Relaxed structures: Si2GeO6

A uniaxial stress strained Si2GeO6 along [100]. Positive strain is tensile. Indices refer to the conventional cell of the ordered crystal (C2). On the hexagonal axes of the simpler crystal in which Ge and Si aren't told apart, [100] is of the type <10-10>. The atoms and the rest of the lattice relaxed, so that the only stress is the imposed one.

Si2GeO6 (C2), -1.5% uniaxial strain along [100], relaxed in PBE (VASP) (doubtful):
{"group": "C2", "cell": {"a": 8.679, "b": 5.014, "c": 5.592, "beta": 90.8}, "sites": [["Ge", "2a", 0, 0.4717, 0], ["O", "4c", 0.064, 0.6725, 0.7644], ["O", "4c", 0.1455, 0.2639, 0.1143], ["O", "4c", 0.2116, 0.0619, 0.5463], ["Si", "4c", 0.2309, 0.7658, 0.662]]}

Si2GeO6 (C2), -0.75% uniaxial strain along [100], relaxed in PBE (VASP) (doubtful):
{"group": "C2", "cell": {"a": 8.745, "b": 5.009, "c": 5.584, "beta": 90.75}, "sites": [["Ge", "2a", 0, 0.4713, 0], ["O", "4c", 0.0661, 0.6728, 0.7662], ["O", "4c", 0.1441, 0.2634, 0.1157], ["O", "4c", 0.2124, 0.0625, 0.5475], ["Si", "4c", 0.2317, 0.7657, 0.6625]]}

Si2GeO6 (C2), +0.75% uniaxial strain along [100], relaxed in PBE (VASP) (doubtful):
{"group": "C2", "cell": {"a": 8.877, "b": 5.0, "c": 5.566, "beta": 90.6}, "sites": [["Ge", "2a", 0, 0.4703, 0], ["O", "4c", 0.0706, 0.6732, 0.77], ["O", "4c", 0.141, 0.2622, 0.1191], ["O", "4c", 0.2138, 0.0638, 0.5501], ["Si", "4c", 0.2333, 0.7657, 0.6636]]}

Si2GeO6 (C2), +1.5% uniaxial strain along [100], relaxed in PBE (VASP) (doubtful):
{"group": "C2", "cell": {"a": 8.943, "b": 4.994, "c": 5.557, "beta": 90.5}, "sites": [["Ge", "2a", 0, 0.4697, 0], ["O", "4c", 0.0729, 0.6734, 0.7722], ["O", "4c", 0.1393, 0.2613, 0.1212], ["O", "4c", 0.2146, 0.0647, 0.5517], ["Si", "4c", 0.2342, 0.7657, 0.6642]]}

Si2GeO6 (C2), +1.5% uniaxial strain along [100], other dimensions held, relaxed in PBE (VASP) (doubtful):
{"group": "C2", "cell": {"a": 8.943, "b": 5.001, "c": 5.576, "beta": 90.65}, "sites": [["Ge", "2a", 0, 0.4713, 0], ["O", "4c", 0.0732, 0.6741, 0.7728], ["O", "4c", 0.1391, 0.2629, 0.1216], ["O", "4c", 0.2146, 0.0623, 0.5494], ["Si", "4c", 0.2343, 0.765, 0.6641]]}
